Computed properties of PtSbS3 (C2/m)

PtSbS3 was modelled from PtSbTe3 (C2/m; itself made from Pt2Te3 by substitution) by replacing Te by S.

rev-vdW-DF2: plane-wave DFT (VASP), gave the structure

Computing times, on virtual CPUs of a shared server
Method | k-points | One run
rev-vdW-DF2 (VASP) | 11×11×2 | 2 min on 8 CPUs
One run is the wall time to compute the 10-atom cell from scratch, at fixed geometry with those k-points, plus any analysis of its bands, orbitals and charges, which differs between methods.

The density of states is a broadened average over interpolated bands, and can be 20% or more from the value at the Fermi level itself. The formation energy's elemental references include the S8 molecule.

The crystal is monoclinic (C2/m). Its primitive cell in POSCAR format:
PtSbS3
1.0
3.0937 -1.7769 -0.0442
3.0937 1.7769 -0.0442
-2.344 0 19.1417
Sb S Pt
2 6 2
Direct
0.3174 0.3174 0.0822
0.6826 0.6826 0.9178
0.2506 0.2506 0.6938
0.975 0.975 0.8305
0.8613 0.8613 0.5643
0.7494 0.7494 0.3062
0.025 0.025 0.1695
0.1387 0.1387 0.4357
0.5557 0.5557 0.6285
0.4443 0.4443 0.3715

Property | rev-vdW-DF2
Formation energy (eV/atom) | −0.289
Volume per atom (Å³) | 21.01
Density of states at E_F (states/eV per atom) | 0.31

It has no band gap in rev-vdW-DF2, and the states at the Fermi level are mainly S p and Sb p. Local-orbital vdW-DF2 in the program SIESTA disagrees on the volume per atom, giving 24.11 Å³.